Relaxed structures: Ti4Mo4C3N5

The amount of W in Ti4Mo4C3N5 was varied, by putting it in place of one Mo atom (site 2 of 4) in cells of 48 and 16 atoms. In each cell the atoms and the lattice relaxed.

Ti4Mo4C3N5 (P3m1), relaxed in HSE06:
{"group": "P3m1", "cell": {"a": 2.902, "c": 21.727}, "sites": [["C", "1b", "1/3", "2/3", 0.1922], ["C", "1b", "1/3", "2/3", 0.9398], ["C", "1c", "2/3", "1/3", 0.8117], ["Mo", "1a", 0, 0, 0.1301], ["Mo", "1a", 0, 0, 0.4969], ["Mo", "1a", 0, 0, 0.7482], ["Mo", "1a", 0, 0, 0.8776], ["N", "1b", "1/3", "2/3", 0.4309], ["N", "1b", "1/3", "2/3", 0.6824], ["N", "1c", "2/3", "1/3", 0.0619], ["N", "1c", "2/3", "1/3", 0.3134], ["N", "1c", "2/3", "1/3", 0.5623], ["Ti", "1a", 0, 0, 0.0041], ["Ti", "1a", 0, 0, 0.2538], ["Ti", "1a", 0, 0, 0.3727], ["Ti", "1a", 0, 0, 0.6219]]}

Ti4Mo4C3N5 (P3m1), relaxed in HSE12s:
{"group": "P3m1", "cell": {"a": 2.898, "c": 21.629}, "sites": [["C", "1b", "1/3", "2/3", 0.1922], ["C", "1b", "1/3", "2/3", 0.9401], ["C", "1c", "2/3", "1/3", 0.8118], ["Mo", "1a", 0, 0, 0.1301], ["Mo", "1a", 0, 0, 0.497], ["Mo", "1a", 0, 0, 0.7482], ["Mo", "1a", 0, 0, 0.8777], ["N", "1b", "1/3", "2/3", 0.4306], ["N", "1b", "1/3", "2/3", 0.682], ["N", "1c", "2/3", "1/3", 0.0614], ["N", "1c", "2/3", "1/3", 0.3135], ["N", "1c", "2/3", "1/3", 0.5628], ["Ti", "1a", 0, 0, 0.0041], ["Ti", "1a", 0, 0, 0.2537], ["Ti", "1a", 0, 0, 0.3729], ["Ti", "1a", 0, 0, 0.6219]]}

W substituting for Mo (site 2 of 4) in Ti4Mo4C3N5 (P3m1), 8.33% W, relaxed in r2SCAN:
{"group": "P31m", "cell": {"a": 5.063, "c": 21.846}, "sites": [["C", "3c", 0, 0.3334, 0.9401], ["C", "3c", 0, 0.3334, 0.1919], ["C", "3c", 0, 0.6666, 0.8115], ["Mo", "1a", 0, 0, 0.1298], ["Mo", "1a", 0, 0, 0.7486], ["Mo", "1a", 0, 0, 0.8779], ["Mo", "2b", "1/3", "2/3", 0.1299], ["Mo", "2b", "1/3", "2/3", 0.4971], ["Mo", "2b", "1/3", "2/3", 0.7486], ["Mo", "2b", "1/3", "2/3", 0.8778], ["N", "3c", 0, 0.3301, 0.4315], ["N", "3c", 0, 0.3339, 0.682], ["N", "3c", 0, 0.6663, 0.3133], ["N", "3c", 0, "2/3", 0.0617], ["N", "3c", 0, 0.6699, 0.5619], ["Ti", "1a", 0, 0, 0.0041], ["Ti", "1a", 0, 0, 0.2535], ["Ti", "1a", 0, 0, 0.3722], ["Ti", "1a", 0, 0, 0.6229], ["Ti", "2b", "1/3", "2/3", 0.0041], ["Ti", "2b", "1/3", "2/3", 0.2536], ["Ti", "2b", "1/3", "2/3", 0.3726], ["Ti", "2b", "1/3", "2/3", 0.6224], ["W", "1a", 0, 0, 0.4971]]}

W substituting for Mo (site 2 of 4) in Ti4Mo4C3N5 (P3m1), 8.33% W, relaxed in PBEsol:
{"group": "P31m", "cell": {"a": 5.006, "c": 21.896}, "sites": [["C", "3c", 0, 0.3333, 0.9396], ["C", "3c", 0, 0.3334, 0.1913], ["C", "3c", 0, 0.6666, 0.8114], ["Mo", "1a", 0, 0, 0.1291], ["Mo", "1a", 0, 0, 0.7481], ["Mo", "1a", 0, 0, 0.8773], ["Mo", "2b", "1/3", "2/3", 0.1292], ["Mo", "2b", "1/3", "2/3", 0.4972], ["Mo", "2b", "1/3", "2/3", 0.7481], ["Mo", "2b", "1/3", "2/3", 0.8773], ["N", "3c", 0, 0.3308, 0.4327], ["N", "3c", 0, 0.3338, 0.683], ["N", "3c", 0, 0.6663, 0.3133], ["N", "3c", 0, 0.6667, 0.0626], ["N", "3c", 0, 0.6692, 0.5615], ["Ti", "1a", 0, 0, 0.0038], ["Ti", "1a", 0, 0, 0.2537], ["Ti", "1a", 0, 0, 0.3724], ["Ti", "1a", 0, 0, 0.6228], ["Ti", "2b", "1/3", "2/3", 0.0038], ["Ti", "2b", "1/3", "2/3", 0.2538], ["Ti", "2b", "1/3", "2/3", 0.3728], ["Ti", "2b", "1/3", "2/3", 0.6224], ["W", "1a", 0, 0, 0.4973]]}

W substituting for Mo (site 2 of 4) in Ti4Mo4C3N5 (P3m1), 8.33% W, relaxed in HSE06:
{"group": "P31m", "cell": {"a": 5.024, "c": 21.755}, "sites": [["C", "3c", 0, 0.3334, 0.1921], ["C", "3c", 0, 0.3334, 0.94], ["C", "3c", 0, 0.6666, 0.8118], ["Mo", "1a", 0, 0, 0.1299], ["Mo", "1a", 0, 0, 0.7485], ["Mo", "1a", 0, 0, 0.8778], ["Mo", "2b", "1/3", "2/3", 0.13], ["Mo", "2b", "1/3", "2/3", 0.4969], ["Mo", "2b", "1/3", "2/3", 0.7485], ["Mo", "2b", "1/3", "2/3", 0.8778], ["N", "3c", 0, 0.3305, 0.4312], ["N", "3c", 0, 0.334, 0.6826], ["N", "3c", 0, 0.6663, 0.3132], ["N", "3c", 0, 0.6666, 0.0617], ["N", "3c", 0, 0.6694, 0.562], ["Ti", "1a", 0, 0, 0.0041], ["Ti", "1a", 0, 0, 0.2534], ["Ti", "1a", 0, 0, 0.372], ["Ti", "1a", 0, 0, 0.6227], ["Ti", "2b", "1/3", "2/3", 0.0041], ["Ti", "2b", "1/3", "2/3", 0.2536], ["Ti", "2b", "1/3", "2/3", 0.3725], ["Ti", "2b", "1/3", "2/3", 0.6222], ["W", "1a", 0, 0, 0.497]]}

W substituting for Mo (site 2 of 4) in Ti4Mo4C3N5 (P3m1), 8.33% W, relaxed in HSE12s:
{"group": "P31m", "cell": {"a": 5.018, "c": 21.651}, "sites": [["C", "3c", 0, 0.3334, 0.9402], ["C", "3c", 0, 0.3334, 0.1922], ["C", "3c", 0, 0.6666, 0.812], ["Mo", "1a", 0, 0, 0.1299], ["Mo", "1a", 0, 0, 0.7485], ["Mo", "1a", 0, 0, 0.8779], ["Mo", "2b", "1/3", "2/3", 0.13], ["Mo", "2b", "1/3", "2/3", 0.4969], ["Mo", "2b", "1/3", "2/3", 0.7485], ["Mo", "2b", "1/3", "2/3", 0.8779], ["N", "3c", 0, 0.3304, 0.4309], ["N", "3c", 0, 0.334, 0.6822], ["N", "3c", 0, 0.6663, 0.3133], ["N", "3c", 0, 0.6666, 0.0612], ["N", "3c", 0, 0.6695, 0.5624], ["Ti", "1a", 0, 0, 0.0042], ["Ti", "1a", 0, 0, 0.2533], ["Ti", "1a", 0, 0, 0.3721], ["Ti", "1a", 0, 0, 0.6227], ["Ti", "2b", "1/3", "2/3", 0.0042], ["Ti", "2b", "1/3", "2/3", 0.2535], ["Ti", "2b", "1/3", "2/3", 0.3726], ["Ti", "2b", "1/3", "2/3", 0.6222], ["W", "1a", 0, 0, 0.4971]]}

W substituting for Mo (site 2 of 4) in Ti4Mo4C3N5 (P3m1), 25% W, relaxed in r2SCAN:
16
Lattice="2.9189 0 0 -1.4595 2.5279 0 0 0 21.9047" pbc="T T T"
Ti 0 0 0.089
N 1.459 0.843 1.349
Mo 0 0 2.838
C 0 1.685 4.197
Ti 0 0 5.543
N 1.459 0.843 6.854
Ti 0 0 8.141
N 0 1.685 9.459
W 0 0 10.889
N 1.459 0.843 12.302
Ti 0 0 13.654
N 0 1.685 14.948
Mo 0 0 16.409
C 1.459 0.843 17.783
Mo 0 0 19.234
C 0 1.685 20.595

W substituting for Mo (site 2 of 4) in Ti4Mo4C3N5 (P3m1), 25% W, relaxed in PBEsol:
16
Lattice="2.8872 0 0 -1.4436 2.5004 0 0 0 21.9531" pbc="T T T"
Ti 0 0 0.083
N 1.444 0.833 1.37
Mo 0 0 2.829
C 0 1.667 4.193
Ti 0 0 5.559
N 1.444 0.833 6.868
Ti 0 0 8.165
N 0 1.667 9.503
W 0 0 10.918
N 1.444 0.833 12.327
Ti 0 0 13.684
N 0 1.667 15.003
Mo 0 0 16.434
C 1.444 0.833 17.819
Mo 0 0 19.263
C 0 1.667 20.629

W substituting for Mo (site 2 of 4) in Ti4Mo4C3N5 (P3m1), 25% W, relaxed in HSE06:
16
Lattice="2.8972 0 0 -1.4486 2.5091 0 0 0 21.8182" pbc="T T T"
Ti 0 0 0.09
N 1.449 0.836 1.348
Mo 0 0 2.831
C 0 1.673 4.186
Ti 0 0 5.52
N 1.449 0.836 6.822
Ti 0 0 8.102
N 0 1.673 9.411
W 0 0 10.841
N 1.449 0.836 12.256
Ti 0 0 13.598
N 0 1.673 14.903
Mo 0 0 16.343
C 1.449 0.836 17.72
Mo 0 0 19.155
C 0 1.673 20.51

W substituting for Mo (site 2 of 4) in Ti4Mo4C3N5 (P3m1), 25% W, relaxed in HSE12s:
16
Lattice="2.8939 0 0 -1.4469 2.5062 0 0 0 21.7132" pbc="T T T"
Ti 0 0 0.091
N 1.447 0.835 1.332
Mo 0 0 2.818
C 0 1.671 4.167
Ti 0 0 5.492
N 1.447 0.835 6.792
Ti 0 0 8.066
N 0 1.671 9.358
W 0 0 10.789
N 1.447 0.835 12.203
Ti 0 0 13.533
N 0 1.671 14.823
Mo 0 0 16.264
C 1.447 0.835 17.638
Mo 0 0 19.066
C 0 1.671 20.417
